Relaxed structures: CaFeSi2O6

In CaFeSi2O6, the spins of the Fe atoms were started parallel, alternating in sign from one plane of Fe to the next, or absent. The atoms, the lattice and the sizes of the moments relaxed in each state.

CaFeSi2O6 (C2/c), spins ferromagnetic, relaxed in PBEsol (Quantum ESPRESSO):
{"group": "C2/c", "cell": {"a": 9.935, "b": 8.835, "c": 5.179, "beta": 103.82}, "sites": [["Ca", "4e", 0, 0.3034, 0.75], ["Fe", "4e", 0, 0.0802, 0.25], ["O", "8f", 0.122, 0.0954, 0.6541], ["O", "8f", 0.1338, 0.2465, 0.1709], ["O", "8f", 0.148, 0.4769, 0.5125], ["Si", "8f", 0.2107, 0.4028, 0.2673]]}

CaFeSi2O6 (C2/c), spins alternating (001) planes, relaxed in PBEsol (Quantum ESPRESSO):
{"group": "C2/c", "cell": {"a": 9.845, "b": 8.958, "c": 5.238, "beta": 104.6}, "sites": [["Ca", "4e", 0, 0.2989, 0.25], ["Fe", "4e", 0, 0.0911, 0.75], ["O", "8f", 0.1187, 0.0912, 0.1517], ["O", "8f", 0.1357, 0.2507, 0.6746], ["O", "8f", 0.1482, 0.4785, 0.0099], ["Si", "8f", 0.2118, 0.4063, 0.7687]]}

CaFeSi2O6 (C2/c), no spin, relaxed in PBEsol (Quantum ESPRESSO):
{"group": "C2/c", "cell": {"a": 9.674, "b": 8.717, "c": 5.195, "beta": 106.72}, "sites": [["Ca", "4e", 0, 0.2899, 0.25], ["Fe", "4e", 0, 0.0885, 0.75], ["O", "8f", 0.1129, 0.0795, 0.136], ["O", "8f", 0.1419, 0.2415, 0.6881], ["O", "8f", 0.1439, 0.4817, 0.0101], ["Si", "8f", 0.2121, 0.4062, 0.7801]]}
